Relaxed structures: TaCu2Al

In TaCu2Al, one Al atom in 8 was replaced by Ga or Cd. All runs used one cell of 32 atoms, in which the atoms and the lattice relaxed.

TaCu2Al (P4mm), relaxed in optPBE-vdW (VASP):
{"group": "P4mm", "cell": {"a": 2.847, "c": 7.099}, "sites": [["Al", "1b", 0.5, 0.5, 0.773], ["Cu", "1a", 0, 0, 0.0002], ["Cu", "1b", 0.5, 0.5, 0.2203], ["Ta", "1a", 0, 0, 0.488]]}

TaCu2Al (P4mm), relaxed in r2SCAN+D3(BJ) (our DFT code):
{"group": "P4mm", "cell": {"a": 2.823, "c": 6.818}, "sites": [["Al", "1b", 0.5, 0.5, 0.778], ["Cu", "1a", 0, 0, 0.0021], ["Cu", "1b", 0.5, 0.5, 0.2157], ["Ta", "1a", 0, 0, 0.4857]]}

TaCu2Al (P4mm), relaxed in HSE06 (our DFT code):
{"group": "P4mm", "cell": {"a": 2.822, "c": 7.088}, "sites": [["Al", "1a", 0, 0, 0.7722], ["Cu", "1a", 0, 0, 0.2194], ["Cu", "1b", 0.5, 0.5, 0.0004], ["Ta", "1b", 0.5, 0.5, 0.4895]]}

Ga substituting for Al in TaCu2Al (P4mm), 1 in 8, relaxed in r2SCAN (our DFT code):
{"group": "I4mm", "cell": {"a": 8.001, "c": 13.834}, "sites": [["Al", "2a", 0, 0, 0.3618], ["Al", "4b", 0, 0.5, 0.361], ["Al", "8c", 0.2491, 0.2491, 0.3613], ["Cu", "2a", 0, 0, 0.1413], ["Cu", "2a", 0, 0, 0.64], ["Cu", "4b", 0, 0.5, 0.1423], ["Cu", "8c", 0.2499, 0.2499, 0.1417], ["Cu", "8d", 0, 0.2482, 0.749], ["Cu", "8d", 0, 0.2497, 0.2486], ["Ga", "2a", 0, 0, 0.8643], ["Ta", "8d", 0, 0.2502, 0.0072], ["Ta", "8d", 0, 0.2506, 0.5072]]}

Ga substituting for Al in TaCu2Al (P4mm), 1 in 8, relaxed in PBEsol (our DFT code):
{"group": "I4mm", "cell": {"a": 7.971, "c": 13.791}, "sites": [["Al", "2a", 0, 0, 0.3623], ["Al", "4b", 0, 0.5, 0.3614], ["Al", "8c", 0.2492, 0.2492, 0.3618], ["Cu", "2a", 0, 0, 0.1407], ["Cu", "2a", 0, 0, 0.6394], ["Cu", "4b", 0, 0.5, 0.1418], ["Cu", "8c", 0.25, 0.25, 0.1411], ["Cu", "8d", 0, 0.248, 0.7487], ["Cu", "8d", 0, 0.2496, 0.2483], ["Ga", "2a", 0, 0, 0.8648], ["Ta", "8d", 0, 0.2502, 0.0076], ["Ta", "8d", 0, 0.2506, 0.5076]]}

Ga substituting for Al in TaCu2Al (P4mm), 1 in 8, relaxed in optPBE-vdW (VASP):
{"group": "I4mm", "cell": {"a": 8.049, "c": 14.215}, "sites": [["Al", "2a", 0, 0, 0.3639], ["Al", "4b", 0, 0.5, 0.3632], ["Al", "8c", 0.249, 0.249, 0.3633], ["Cu", "2a", 0, 0, 0.1393], ["Cu", "2a", 0, 0, 0.6385], ["Cu", "4b", 0, 0.5, 0.1401], ["Cu", "8c", 0.25, 0.25, 0.1398], ["Cu", "8d", 0, 0.2493, 0.7499], ["Cu", "8d", 0, 0.2497, 0.2496], ["Ga", "2a", 0, 0, 0.866], ["Ta", "8d", 0, 0.2504, 0.0062], ["Ta", "8d", 0, 0.2504, 0.5061]]}

Ga substituting for Al in TaCu2Al (P4mm), 1 in 8, relaxed in r2SCAN+D3(BJ) (our DFT code):
{"group": "I4mm", "cell": {"a": 7.975, "c": 13.667}, "sites": [["Al", "2a", 0, 0, 0.3614], ["Al", "4b", 0, 0.5, 0.3606], ["Al", "8c", 0.2491, 0.2491, 0.3609], ["Cu", "2a", 0, 0, 0.1417], ["Cu", "2a", 0, 0, 0.6404], ["Cu", "4b", 0, 0.5, 0.1426], ["Cu", "8c", 0.2499, 0.2499, 0.1421], ["Cu", "8d", 0, 0.2483, 0.7491], ["Cu", "8d", 0, 0.2497, 0.2487], ["Ga", "2a", 0, 0, 0.8638], ["Ta", "8d", 0, 0.2502, 0.0072], ["Ta", "8d", 0, 0.2506, 0.5072]]}

Ga substituting for Al in TaCu2Al (P4mm), 1 in 8, relaxed in HSE06 (our DFT code):
{"group": "I4mm", "cell": {"a": 7.976, "c": 14.189}, "sites": [["Al", "2a", 0, 0, 0.3642], ["Al", "4b", 0, 0.5, 0.3636], ["Al", "8c", 0.2493, 0.2493, 0.3637], ["Cu", "2a", 0, 0, 0.1399], ["Cu", "2a", 0, 0, 0.639], ["Cu", "4b", 0, 0.5, 0.1406], ["Cu", "8c", 0.2498, 0.2498, 0.1403], ["Cu", "8d", 0, 0.249, 0.7498], ["Cu", "8d", 0, 0.2498, 0.2496], ["Ga", "2a", 0, 0, 0.8659], ["Ta", "8d", 0, 0.2502, 0.0054], ["Ta", "8d", 0, 0.2504, 0.5054]]}

Cd substituting for Al in TaCu2Al (P4mm), 1 in 8, relaxed in r2SCAN (our DFT code):
{"group": "I4mm", "cell": {"a": 8.037, "c": 13.89}, "sites": [["Al", "2a", 0, 0, 0.362], ["Al", "4b", 0, 0.5, 0.3639], ["Al", "8c", 0.2489, 0.2489, 0.3621], ["Cd", "2a", 0, 0, 0.8573], ["Cu", "2a", 0, 0, 0.142], ["Cu", "2a", 0, 0, 0.6422], ["Cu", "4b", 0, 0.5, 0.1398], ["Cu", "8c", 0.2497, 0.2497, 0.6418], ["Cu", "8d", 0, 0.2502, 0.2488], ["Cu", "8d", 0, 0.2612, 0.7454], ["Ta", "8d", 0, 0.2493, 0.508], ["Ta", "8d", 0, 0.2514, 0.0097]]}

Cd substituting for Al in TaCu2Al (P4mm), 1 in 8, relaxed in PBEsol (our DFT code):
{"group": "I4mm", "cell": {"a": 8.001, "c": 13.86}, "sites": [["Al", "2a", 0, 0, 0.3624], ["Al", "4b", 0, 0.5, 0.3644], ["Al", "8c", 0.2493, 0.2493, 0.3625], ["Cd", "2a", 0, 0, 0.858], ["Cu", "2a", 0, 0, 0.1415], ["Cu", "2a", 0, 0, 0.6419], ["Cu", "4b", 0, 0.5, 0.1392], ["Cu", "8c", 0.2498, 0.2498, 0.6412], ["Cu", "8d", 0, 0.2504, 0.2485], ["Cu", "8d", 0, 0.2608, 0.7452], ["Ta", "8d", 0, 0.2492, 0.5083], ["Ta", "8d", 0, 0.2513, 0.0101]]}

Cd substituting for Al in TaCu2Al (P4mm), 1 in 8, relaxed in optPBE-vdW (VASP):
{"group": "I4mm", "cell": {"a": 8.081, "c": 14.299}, "sites": [["Al", "2a", 0, 0, 0.3646], ["Al", "4b", 0, 0.5, 0.3663], ["Al", "8c", 0.2487, 0.2487, 0.3644], ["Cd", "2a", 0, 0, 0.8576], ["Cu", "2a", 0, 0, 0.1396], ["Cu", "2a", 0, 0, 0.6413], ["Cu", "4b", 0, 0.5, 0.1374], ["Cu", "8c", 0.2499, 0.2499, 0.6398], ["Cu", "8d", 0, 0.2495, 0.2499], ["Cu", "8d", 0, 0.2638, 0.7462], ["Ta", "8d", 0, 0.2492, 0.5071], ["Ta", "8d", 0, 0.2513, 0.0085]]}

Cd substituting for Al in TaCu2Al (P4mm), 1 in 8, relaxed in r2SCAN+D3(BJ) (our DFT code):
{"group": "I4mm", "cell": {"a": 8.011, "c": 13.72}, "sites": [["Al", "2a", 0, 0, 0.3616], ["Al", "4b", 0, 0.5, 0.3634], ["Al", "8c", 0.249, 0.249, 0.3616], ["Cd", "2a", 0, 0, 0.8573], ["Cu", "2a", 0, 0, 0.1425], ["Cu", "2a", 0, 0, 0.6423], ["Cu", "4b", 0, 0.5, 0.1402], ["Cu", "8c", 0.2497, 0.2497, 0.6422], ["Cu", "8d", 0, 0.2503, 0.2489], ["Cu", "8d", 0, 0.2606, 0.7455], ["Ta", "8d", 0, 0.2493, 0.5079], ["Ta", "8d", 0, 0.2514, 0.0097]]}

Cd substituting for Al in TaCu2Al (P4mm), 1 in 8, relaxed in HSE06 (our DFT code):
{"group": "I4mm", "cell": {"a": 8.007, "c": 14.275}, "sites": [["Al", "2a", 0, 0, 0.3651], ["Al", "4b", 0, 0.5, 0.3665], ["Al", "8c", 0.2489, 0.2489, 0.3649], ["Cd", "2a", 0, 0, 0.8575], ["Cu", "2a", 0, 0, 0.1401], ["Cu", "2a", 0, 0, 0.6412], ["Cu", "4b", 0, 0.5, 0.1382], ["Cu", "8c", 0.2497, 0.2497, 0.6402], ["Cu", "8d", 0, 0.2492, 0.2498], ["Cu", "8d", 0, 0.2627, 0.7462], ["Ta", "8d", 0, 0.2495, 0.5064], ["Ta", "8d", 0, 0.2512, 0.0076]]}
